Relaxed structures: Cu2HgGeS3Te

Films of Cu2HgGeS3Te with (010) faces were cut to different thicknesses. Each has the bulk's composition, and bare surfaces. Indices refer to the conventional cell of the ordered crystal (Cm). The in-plane lattice was held at the bulk's, and all atoms relaxed.

Cu2HgGeS3Te (Cm), relaxed in HSE06:
{"group": "Cm", "cell": {"a": 8.093, "b": 8.007, "c": 6.736, "beta": 125.63}, "sites": [["Cu", "4b", 0.0018, 0.2223, 0.9999], ["Ge", "2a", 0.4642, 0.5, 0.4619], ["Hg", "2a", 0.4907, 0, 0.4744], ["S", "2a", 0.379, 0.5, 0.7263], ["S", "4b", 0.3516, 0.276, 0.2113], ["Te", "2a", 0.3527, 0, 0.761]]}

The (010) surface of Cu2HgGeS3Te (Cm), 4.0 Å film, relaxed in HSE06:
8
Lattice="6.8892 0.0143 0 -1.9882 6.4337 0 0 0 16.6086" pbc="T T F"
S 1.547 4.974 6.545
Cu 3.131 3.505 7.058
Te 0.573 0.37 8.304
S 4.212 1.979 8.304
Hg 0.723 3.044 8.304
Ge 1.131 6.347 8.304
Cu 3.131 3.505 9.551
S 1.547 4.974 10.063

The (010) surface of Cu2HgGeS3Te (Cm), 4.0 Å film, relaxed in PBEsol:
8
Lattice="6.7914 -0.0023 0 -1.9753 6.3454 0 0 0 16.6086" pbc="T T F"
S 1.536 4.893 6.516
Cu 3.07 3.474 7.094
Te 0.507 0.294 8.304
S 4.179 2.009 8.304
Hg 0.706 2.964 8.304
Ge 1.093 6.242 8.304
Cu 3.07 3.474 9.515
S 1.536 4.893 10.093

The (010) surface of Cu2HgGeS3Te (Cm), 4.0 Å film, relaxed in r2SCAN:
8
Lattice="6.8368 0.0225 0 -1.9653 6.3921 0 0 0 16.6086" pbc="T T F"
S 1.578 4.971 6.515
Cu 3.089 3.507 7.09
Te 0.535 0.3 8.304
S 4.183 2.01 8.304
Hg 0.722 2.98 8.304
Ge 1.133 6.297 8.304
Cu 3.089 3.507 9.519
S 1.578 4.971 10.094

The (010) surface of Cu2HgGeS3Te (Cm), 7.9 Å film, relaxed in HSE06:
16
Lattice="6.8892 0.0143 0 -1.9882 6.4337 0 0 0 20.5803" pbc="T T F"
S 2.75 5.625 6.416
Cu 3.021 3.633 7.194
Te -0.926 5.85 7.794
Ge 1.626 6.229 8.167
S 3.583 2.067 8.574
Hg 5.825 3.404 8.811
S 2.63 5.354 10.039
Cu 4.838 6.208 10.171
Cu 2.387 2.984 10.409
S 0.18 2.13 10.542
Hg 3.374 0.18 11.769
S -0.856 5.277 12.007
Ge -0.825 3.005 12.414
Te 3.513 2.64 12.787
Cu 0.57 0.409 13.386
S 0.299 2.401 14.165

The (010) surface of Cu2HgGeS3Te (Cm), 7.9 Å film, relaxed in PBEsol:
16
Lattice="6.7914 -0.0023 0 -1.9753 6.3454 0 0 0 20.5803" pbc="T T F"
S 2.776 5.505 6.513
Cu 2.959 3.591 7.41
Te -1.031 5.824 7.735
Ge 1.541 6.104 8.233
S 3.543 2.034 8.719
Hg -1.007 3.396 8.811
S 2.61 5.219 10.109
Cu 4.741 6.088 10.128
S 0.202 2.048 10.471
Cu 2.333 2.916 10.452
Hg 3.377 0.222 11.77
S -0.84 5.208 11.862
Ge -0.867 2.933 12.347
Te 3.352 2.65 12.845
Cu 0.551 0.42 13.171
S 0.368 2.333 14.067

The (010) surface of Cu2HgGeS3Te (Cm), 7.9 Å film, relaxed in r2SCAN:
16
Lattice="6.8368 0.0225 0 -1.9653 6.3921 0 0 0 20.5803" pbc="T T F"
S 2.713 5.534 6.44
Cu 2.962 3.607 7.319
Te -0.969 5.874 7.768
Ge 1.596 6.194 8.189
S 3.593 2.066 8.645
Hg -0.956 3.424 8.803
S 2.634 5.284 10.058
Cu 4.804 6.157 10.163
Cu 2.368 2.95 10.417
S 0.198 2.076 10.522
Hg 3.445 0.239 11.777
S -0.808 5.251 11.935
Ge -0.839 2.987 12.391
Te 3.432 2.69 12.812
Cu 0.526 0.4 13.261
S 0.277 2.327 14.141

The (010) surface of Cu2HgGeS3Te (Cm), 11.9 Å film, relaxed in HSE06:
24
Lattice="6.8892 0.0143 0 -1.9882 6.4337 0 0 0 24.552" pbc="T T F"
S 2.723 5.697 6.393
Cu 2.994 3.679 7.051
Te -0.894 5.903 7.905
Ge 1.662 6.265 8.196
S 3.636 2.121 8.384
Hg 5.814 3.397 8.763
Cu 2.397 3.155 10.05
S 2.659 5.466 10.078
Cu 4.911 6.225 10.29
S 0.297 2.188 10.502
Te 3.615 2.547 12.276
Ge -0.774 3.097 12.276
S -0.938 5.356 12.276
Hg 1.495 6.236 12.276
S 0.297 2.188 14.05
Cu 4.911 6.225 14.262
Cu 2.397 3.155 14.502
S 2.659 5.466 14.474
Hg 5.814 3.397 15.789
S 3.636 2.121 16.168
Ge 1.662 6.265 16.356
Te -0.894 5.903 16.647
Cu 2.994 3.679 17.501
S 2.723 5.697 18.159

The (010) surface of Cu2HgGeS3Te (Cm), 11.9 Å film, relaxed in PBEsol:
24
Lattice="6.7914 -0.0023 0 -1.9753 6.3454 0 0 0 24.552" pbc="T T F"
S 2.691 5.578 6.459
Cu 2.889 3.64 7.25
Te -0.997 5.873 7.925
Ge 1.584 6.155 8.255
S 3.634 2.097 8.467
Hg -0.976 3.384 8.846
Cu 2.362 3.082 10.044
S 2.627 5.34 10.135
Cu 4.813 6.113 10.324
S 0.349 2.091 10.496
Te 3.519 2.521 12.276
Ge -0.755 3.058 12.276
S -1.003 5.352 12.276
Hg 1.457 6.133 12.276
S 0.349 2.091 14.056
Cu 4.813 6.113 14.228
S 2.627 5.34 14.417
Cu 2.362 3.082 14.508
Hg -0.976 3.384 15.706
S 3.634 2.097 16.085
Ge 1.584 6.155 16.297
Te -0.997 5.873 16.627
Cu 2.889 3.64 17.302
S 2.691 5.578 18.093

The (010) surface of Cu2HgGeS3Te (Cm), 11.9 Å film, relaxed in r2SCAN:
24
Lattice="6.8368 0.0225 0 -1.9653 6.3921 0 0 0 24.552" pbc="T T F"
S 2.654 5.6 6.386
Cu 2.918 3.648 7.159
Te -0.939 5.926 7.913
Ge 1.637 6.228 8.201
S 3.663 2.119 8.415
Hg -0.97 3.408 8.776
Cu 2.401 3.12 10.035
S 2.657 5.408 10.081
Cu 4.871 6.202 10.306
S 0.344 2.143 10.5
Te 3.579 2.547 12.276
Ge -0.749 3.088 12.276
S -0.974 5.368 12.276
Hg 1.498 6.194 12.276
S 0.344 2.143 14.052
Cu 4.871 6.202 14.246
Cu 2.401 3.12 14.517
S 2.657 5.408 14.471
Hg -0.97 3.408 15.776
S 3.663 2.119 16.137
Ge 1.637 6.228 16.351
Te -0.939 5.926 16.639
Cu 2.918 3.648 17.393
S 2.654 5.6 18.166
